Relaxed structures: Mg2HfO4

Biaxial strain was applied to Mg2HfO4 in the (100) plane. Positive strain is tensile. Indices refer to the conventional cell of the ordered crystal (C2/m). The atoms and the rest of the lattice relaxed, so that the only stress is the imposed one.

Mg2HfO4 (C2/m), relaxed in r2SCAN (our DFT code):
{"group": "C2/m", "cell": {"a": 10.978, "b": 3.302, "c": 5.133, "beta": 106.39}, "sites": [["Hf", "2a", 0, 0, 0], ["Mg", "4i", 0.1461, 0.5, 0.5222], ["O", "4i", 0.0522, 0.5, 0.7942], ["O", "4i", 0.1629, 0, 0.3216]]}

Mg2HfO4 (C2/m), relaxed in optB88-vdW (CP2K):
{"group": "C2/m", "cell": {"a": 10.935, "b": 3.31, "c": 5.151, "beta": 106.16}, "sites": [["Hf", "2a", 0, 0, 0], ["Mg", "4i", 0.1429, 0.5, 0.5138], ["O", "4i", 0.0511, 0.5, 0.7929], ["O", "4i", 0.1638, 0, 0.3148]]}

Mg2HfO4 (C2/m), -0.75% biaxial strain in the (100) plane, relaxed in r2SCAN (our DFT code):
{"group": "C2/m", "cell": {"a": 11.049, "b": 3.277, "c": 5.095, "beta": 106.27}, "sites": [["Hf", "2a", 0, 0, 0], ["Mg", "4i", 0.1472, 0.5, 0.5242], ["O", "4i", 0.0521, 0.5, 0.7932], ["O", "4i", 0.1631, 0, 0.3202]]}

Mg2HfO4 (C2/m), -0.75% biaxial strain in the (100) plane, relaxed in PBEsol (our DFT code):
{"group": "C2/m", "cell": {"a": 11.085, "b": 3.271, "c": 5.092, "beta": 106.42}, "sites": [["Hf", "2a", 0, 0, 0], ["Mg", "4i", 0.1468, 0.5, 0.5239], ["O", "4i", 0.0514, 0.5, 0.7929], ["O", "4i", 0.1635, 0, 0.3182]]}

Mg2HfO4 (C2/m), -1.5% biaxial strain in the (100) plane, relaxed in r2SCAN (our DFT code):
{"group": "C2/m", "cell": {"a": 11.125, "b": 3.252, "c": 5.056, "beta": 106.16}, "sites": [["Hf", "2a", 0, 0, 0], ["Mg", "4i", 0.1484, 0.5, 0.5267], ["O", "4i", 0.0522, 0.5, 0.7923], ["O", "4i", 0.1632, 0, 0.319]]}

Mg2HfO4 (C2/m), -1.5% biaxial strain in the (100) plane, relaxed in PBEsol (our DFT code):
{"group": "C2/m", "cell": {"a": 11.162, "b": 3.246, "c": 5.053, "beta": 106.33}, "sites": [["Hf", "2a", 0, 0, 0], ["Mg", "4i", 0.148, 0.5, 0.5263], ["O", "4i", 0.0514, 0.5, 0.7919], ["O", "4i", 0.1637, 0, 0.3169]]}

Mg2HfO4 (C2/m), -2.25% biaxial strain in the (100) plane, relaxed in r2SCAN (our DFT code):
{"group": "C2/m", "cell": {"a": 11.21, "b": 3.228, "c": 5.018, "beta": 106.08}, "sites": [["Hf", "2a", 0, 0, 0], ["Mg", "4i", 0.1498, 0.5, 0.5297], ["O", "4i", 0.0523, 0.5, 0.7916], ["O", "4i", 0.1633, 0, 0.318]]}

Mg2HfO4 (C2/m), -2.25% biaxial strain in the (100) plane, relaxed in PBEsol (our DFT code):
{"group": "C2/m", "cell": {"a": 11.245, "b": 3.222, "c": 5.015, "beta": 106.26}, "sites": [["Hf", "2a", 0, 0, 0], ["Mg", "4i", 0.1494, 0.5, 0.5293], ["O", "4i", 0.0515, 0.5, 0.7911], ["O", "4i", 0.1637, 0, 0.3158]]}

Mg2HfO4 (C2/m), -2.25% biaxial strain in the (100) plane, other dimensions held, relaxed in r2SCAN (our DFT code):
{"group": "C2/m", "cell": {"a": 10.958, "b": 3.228, "c": 5.018, "beta": 106.04}, "sites": [["Hf", "2a", 0, 0, 0], ["Mg", "4i", 0.1471, 0.5, 0.5217], ["O", "4i", 0.051, 0.5, 0.7885], ["O", "4i", 0.1653, 0, 0.315]]}

Mg2HfO4 (C2/m), -2.25% biaxial strain in the (100) plane, other dimensions held, relaxed in PBEsol (our DFT code):
{"group": "C2/m", "cell": {"a": 10.996, "b": 3.222, "c": 5.015, "beta": 106.19}, "sites": [["Hf", "2a", 0, 0, 0], ["Mg", "4i", 0.1468, 0.5, 0.5216], ["O", "4i", 0.0504, 0.5, 0.7882], ["O", "4i", 0.1657, 0, 0.3128]]}

Mg2HfO4 (C2/m), -2.25% biaxial strain in the (100) plane, other dimensions held, relaxed in optB88-vdW (CP2K):
{"group": "C2/m", "cell": {"a": 10.915, "b": 3.236, "c": 5.035, "beta": 105.79}, "sites": [["Hf", "2a", 0, 0, 0], ["Mg", "4i", 0.144, 0.5, 0.5146], ["O", "4i", 0.0499, 0.5, 0.788], ["O", "4i", 0.1662, 0, 0.3082]]}
